Pd4CuNiIn6 (I4/mmm)

This crystal was modelled from Pd2CuIn3 (P4/mmm) by replacing 50% of the Cu by Ni in an ordered pattern.

Structure relaxed by r2SCAN in our DFT code. Relaxed separately: the hybrid HSE06 (our DFT code), PBEsol (our DFT code) and the machine-learned potential MACE-MPA-0.

Computing times, on virtual CPUs of a shared AMD EPYC server
Method | k-points | One run
r2SCAN (our DFT code) | 7×7×7 | 79 s on 1 CPU
r2SCAN (GPAW) | 7×7×7 | not given
PBEsol (our DFT code) | 7×7×7 | 55 s on 1 CPU
r2SCAN-L (VASP) | 7×7×7 | not given
r2SCAN (our DFT code, second run) | 7×7×7 | 48 s on 1 CPU
HSE06 (our DFT code) | 7×7×7 | 40 s on 16 CPUs
HSEsol (our DFT code) | 7×7×7 | 45 s on 16 CPUs
MACE-MPA-0 | n/a | under 1 s on 1 CPU
One run is the wall time to compute the 12-atom cell from scratch, at fixed geometry with those k-points, plus any analysis of its bands, orbitals and charges, which differs between methods.

The properties listed below are for a state with no moment on Ni. HSE06 tends to make a metal's bands too wide and its moments too large, so a GGA is often nearer to measurement. The density of states is a broadened average over interpolated bands, and can be 20% or more from the value at the Fermi level itself.

{"space_group": "I4/mmm (No. 139)", "abc_angstrom": [4.593, 4.593, 19.235], "angles": [90, 90, 90], "sites": [["Ni", "2a", 0, 0, 0], ["Cu", "2b", 0, 0, 0.5], ["Pd", "4e", 0, 0, 0.163], ["Pd", "4e", 0, 0, 0.3346], ["In", "4d", 0, 0.5, 0.25], ["In", "8g", 0, 0.5, 0.0795]]}

At 0 K, PBEsol finds no imaginary vibration at the zone centre, though MACE-MPA-0 finds a vibration that is very soft or unstable.

Property | Method and value
Formation energy (eV/atom) | r2SCAN gives −0.385, HSE06 gives −0.514, PBEsol gives −0.360, MACE-MPA-0 gives −0.330
Volume per atom (Å³) | r2SCAN gives 16.91, HSE06 gives 16.99, PBEsol gives 16.62, MACE-MPA-0 gives 17.36
Bulk modulus (GPa) | PBEsol gives 131, MACE-MPA-0 gives 103
Density of states within 0.4 eV of E_F (states/eV per atom) | r2SCAN gives 0.28, HSE06 gives 0.23, PBEsol gives 0.31
Shear modulus (GPa) | PBEsol gives 34, MACE-MPA-0 gives 23
Debye temperature from elasticity (K) | PBEsol gives 239, MACE-MPA-0 gives 198

It has no band gap in r2SCAN. It has none in HSE06 or HSEsol either.